Relaxed structures: NbTeBr3

One point defect at a time was put into NbTeBr3: Nb vacancy; Te vacancy; Nb-on-Te antisite. The perfect cell has 40 atoms. Its lattice was held, and the atoms relaxed.

NbTeBr3 (P2/c), relaxed in r2SCAN+D3(BJ):
{"group": "P2/c", "cell": {"a": 6.669, "b": 7.18, "c": 12.613, "beta": 97.59}, "sites": [["Br", "4g", 0.1516, 0.1793, 0.0452], ["Br", "4g", 0.2531, 0.0475, 0.3034], ["Br", "4g", 0.3606, 0.2843, 0.5618], ["Nb", "4g", 0.0687, 0.1471, 0.6475], ["Te", "4g", 0.1871, 0.4327, 0.8043]]}

NbTeBr3 (P2/c), relaxed in rVV10:
{"group": "P2/c", "cell": {"a": 6.651, "b": 7.166, "c": 12.746, "beta": 97.72}, "sites": [["Br", "4g", 0.1557, 0.1819, 0.0463], ["Br", "4g", 0.2584, 0.0471, 0.3039], ["Br", "4g", 0.3622, 0.2921, 0.5598], ["Nb", "4g", 0.0692, 0.1501, 0.6472], ["Te", "4g", 0.1917, 0.4401, 0.8054]]}

A neutral Nb vacancy in NbTeBr3 (P2/c), 40-atom cell, spin-polarized, relaxed in r2SCAN+D3(BJ):
39
Lattice="-6.6687 7.1802 -0.0013 -6.6687 -7.1802 -0.0013 5.0009 0 12.5039" pbc="T T T"
Br -5.743 -1.251 0.544
Br -5.772 5.692 0.515
Br -4.334 2.038 0.709
Br -4.496 -4.795 1.619
Nb -6.41 1.088 1.827
Br -8.68 -0.235 2.438
Te -8.245 -4.186 2.467
Br -2.253 -0.41 2.542
Te -8.058 3.243 2.467
Te -5.891 -4.013 3.648
Br 1.046 -0.351 3.786
Br -5.503 -0.344 3.785
Te -5.749 3.082 3.809
Nb -1.029 0.938 4.242
Nb -7.661 1.124 4.383
Br -3.101 -5.091 5.415
Br -3.077 1.862 5.496
Br -8.436 -1.256 5.642
Br -1.776 -1.369 5.707
Br 0.075 1.289 6.73
Br -6.547 1.309 6.816
Br -5.256 -2.076 6.923
Br -5.188 5.137 7.057
Nb -7.268 -1.038 8.03
Nb -0.632 -1.073 8.077
Te -2.436 -3.106 8.707
Br -9.479 0.292 8.667
Br -2.861 0.35 8.687
Te -2.386 4.092 8.662
Br -6.284 0.319 10.004
Br 0.332 0.358 10.005
Te -0.069 4.121 10.017
Te -0.142 -3.115 10.073
Nb -1.899 -1.031 10.646
Nb -1.934 6.086 10.822
Br 2.644 -2.103 11.731
Br -3.972 -2.012 11.739
Br -2.518 -5.981 11.821
Br -2.618 1.335 11.931

A neutral Nb vacancy in NbTeBr3 (P2/c), 40-atom cell, spin-polarized, relaxed in rVV10:
39
Lattice="-6.651 7.1664 0.0125 -6.651 -7.1664 0.0125 4.9617 0 12.6206" pbc="T T T"
Br -5.71 -1.268 0.573
Br -5.727 5.702 0.572
Br -4.315 2.076 0.708
Br -4.453 -4.781 1.541
Nb -6.406 1.098 1.857
Te -8.249 -4.133 2.46
Br -2.251 -0.405 2.542
Br -8.698 -0.254 2.486
Te -8.091 3.275 2.485
Te -5.857 -3.954 3.677
Br -5.462 -0.341 3.849
Br 1.085 -0.344 3.829
Te -5.735 3.131 3.872
Nb -1.023 0.963 4.276
Nb -7.663 1.132 4.455
Br -3.122 -5.027 5.502
Br -3.067 1.937 5.57
Br -1.813 -1.37 5.749
Br -8.459 -1.273 5.715
Br 0.101 1.302 6.814
Br -6.523 1.321 6.915
Br -5.263 -2.146 6.989
Br -5.177 5.062 7.112
Nb -7.272 -1.057 8.143
Nb -0.64 -1.086 8.151
Te -2.475 -3.148 8.78
Br -9.509 0.297 8.786
Br -2.905 0.352 8.771
Te -2.423 4.033 8.763
Br -6.258 0.326 10.135
Br 0.341 0.358 10.113
Te -0.14 -3.16 10.19
Te -0.06 4.065 10.159
Nb -1.925 -1.047 10.759
Nb -1.943 6.07 10.959
Br -4.001 -2.065 11.89
Br 2.601 -2.142 11.877
Br -2.551 -5.919 11.956
Br -2.677 1.344 12.049

A neutral Te vacancy in NbTeBr3 (P2/c), 40-atom cell, relaxed in r2SCAN+D3(BJ):
39
Lattice="-6.6687 7.1802 -0.0013 -6.6687 -7.1802 -0.0013 5.0009 0 12.5039" pbc="T T T"
Br -5.739 -1.273 0.52
Br -5.754 5.818 0.523
Br -4.404 2.065 0.789
Br -11.083 1.981 0.959
Nb -6.551 -6.215 1.827
Nb -6.474 1.047 1.827
Br -8.699 -0.383 2.445
Br -2.098 -0.306 2.438
Te -8.266 3.096 2.429
Te -7.125 -3.941 3.104
Br -5.535 -0.386 3.768
Br 1.203 -0.302 3.779
Te -5.96 3.095 3.784
Nb -7.756 1.048 4.387
Nb -1.015 0.964 4.387
Br -3.153 1.975 5.258
Br -3.157 -5.113 5.424
Br -1.808 -1.364 5.691
Br -8.493 -1.271 5.694
Br 0.104 1.343 6.717
Br -6.582 1.28 6.799
Br -5.249 -2.054 6.996
Br -5.212 5.182 7.013
Nb -0.659 -1.065 8.072
Nb -7.314 -1.047 8.08
Br -2.87 -6.815 8.723
Te -2.443 -3.107 8.688
Br -2.873 0.35 8.665
Te -2.441 4.089 8.683
Te -0.121 -3.092 10.035
Br 0.308 0.365 9.995
Te -0.119 4.073 10.031
Br -6.358 0.351 10.052
Nb -1.916 -1.048 10.638
Nb -1.903 6.116 10.646
Br -3.981 -2.055 11.722
Br 2.651 -2 11.706
Br -2.648 1.28 11.918
Br -2.668 -5.838 12.001

A neutral Te vacancy in NbTeBr3 (P2/c), 40-atom cell, relaxed in rVV10:
39
Lattice="-6.651 7.1664 0.0125 -6.651 -7.1664 0.0125 4.9617 0 12.6206" pbc="T T T"
Br -5.694 -1.29 0.551
Br -5.709 5.798 0.556
Br -4.369 2.117 0.798
Br -4.393 -5.124 0.93
Nb -6.539 -6.169 1.853
Nb -6.452 1.067 1.855
Br -8.711 -0.386 2.479
Br -2.132 -0.283 2.463
Te -8.277 3.143 2.457
Te -7.11 -3.859 3.151
Br -5.498 -0.388 3.827
Br 1.227 -0.28 3.818
Te -5.926 3.142 3.849
Nb -1.019 0.997 4.44
Nb -7.754 1.067 4.451
Br -3.165 2.038 5.367
Br -3.186 -5.048 5.495
Br -1.846 -1.369 5.737
Br -8.513 -1.29 5.755
Br 0.122 1.362 6.8
Br -6.559 1.294 6.893
Br -5.243 -2.117 7.043
Br -5.205 5.11 7.065
Nb -0.672 -1.086 8.149
Nb -7.306 -1.07 8.172
Br -2.914 -6.81 8.814
Te -2.488 -3.154 8.762
Br -2.918 0.346 8.757
Te -2.475 4.023 8.765
Te -0.118 -3.143 10.149
Br 0.32 0.356 10.1
Br -6.327 0.347 10.17
Te -0.106 4.012 10.152
Nb -1.94 -1.071 10.755
Nb -1.922 6.081 10.765
Br 2.611 -2.058 11.849
Br -4.002 -2.117 11.884
Br -2.686 1.294 12.034
Br -2.717 -5.805 12.113

A neutral Nb-on-Te antisite in NbTeBr3 (P2/c), 40-atom cell, spin-polarized, relaxed in r2SCAN+D3(BJ):
40
Lattice="-6.6687 7.1802 -0.0013 -6.6687 -7.1802 -0.0013 5.0009 0 12.5039" pbc="T T T"
Br -5.724 -1.319 0.476
Br -4.33 1.999 0.621
Br -5.712 5.9 0.554
Br -4.466 -4.918 1.527
Nb -6.363 1.005 1.774
Nb -6.694 -6.326 1.893
Br -2.202 -0.475 2.414
Br -8.674 -0.277 2.365
Te -7.97 3.18 2.379
Te -7.787 -3.963 2.893
Br -5.518 -0.482 3.729
Te -5.663 3.001 3.739
Br 1.159 -0.369 3.895
Nb -5.518 -4.97 3.962
Nb -7.611 1.074 4.327
Nb -1.183 0.859 4.394
Br -3.202 -4.958 5.31
Br -3.267 1.894 5.463
Br -1.816 -1.442 5.731
Br -8.501 -1.174 5.681
Br 0.183 1.841 6.433
Br -6.655 1.397 6.847
Br -5.223 -1.922 6.986
Br -5.202 5.303 7.077
Nb -0.736 -1.221 8.093
Nb -7.32 -0.947 8.076
Br -2.83 0.333 8.627
Br -2.885 -6.764 8.73
Te -2.402 4.148 8.671
Te -2.583 -3.15 8.763
Br 0.295 0.316 9.868
Te -0.092 4.151 10.027
Te -0.211 -3.165 10.051
Br -6.325 0.407 10.073
Nb -1.952 -1.061 10.649
Nb -1.887 6.19 10.651
Br 2.675 -1.971 11.673
Br -4.021 -2.007 11.769
Br -2.599 1.288 11.871
Br -2.581 -5.768 11.968

A neutral Nb-on-Te antisite in NbTeBr3 (P2/c), 40-atom cell, spin-polarized, relaxed in rVV10:
40
Lattice="-6.651 7.1664 0.0125 -6.651 -7.1664 0.0125 4.9617 0 12.6206" pbc="T T T"
Br -5.687 -1.324 0.521
Br -4.305 2.059 0.645
Br -5.674 5.879 0.582
Br -4.465 -4.819 1.548
Nb -6.339 1.028 1.803
Nb -6.693 -6.287 1.924
Br -2.251 -0.473 2.42
Br -8.698 -0.26 2.422
Te -7.982 3.218 2.412
Te -7.82 -3.893 2.912
Br -5.491 -0.479 3.799
Te -5.632 3.057 3.823
Br 1.191 -0.356 3.921
Nb -5.541 -4.889 4.037
Nb -1.204 0.866 4.444
Nb -7.6 1.101 4.388
Br -3.167 -4.912 5.406
Br -3.28 1.956 5.573
Br -8.508 -1.193 5.723
Br -1.844 -1.464 5.767
Br 0.19 1.821 6.533
Br -6.607 1.399 6.906
Br -5.21 -1.986 7.028
Br -5.185 5.22 7.111
Nb -0.739 -1.228 8.163
Nb -7.314 -0.979 8.164
Br -2.872 0.336 8.718
Te -2.437 4.074 8.74
Br -2.923 -6.766 8.805
Te -2.609 -3.184 8.848
Br 0.308 0.326 9.971
Te -0.081 4.084 10.141
Te -0.182 -3.19 10.17
Br -6.296 0.401 10.179
Nb -1.966 -1.07 10.762
Nb -1.91 6.148 10.762
Br 2.633 -2.055 11.809
Br -4.035 -2.062 11.936
Br -2.646 1.313 12.001
Br -2.634 -5.751 12.07
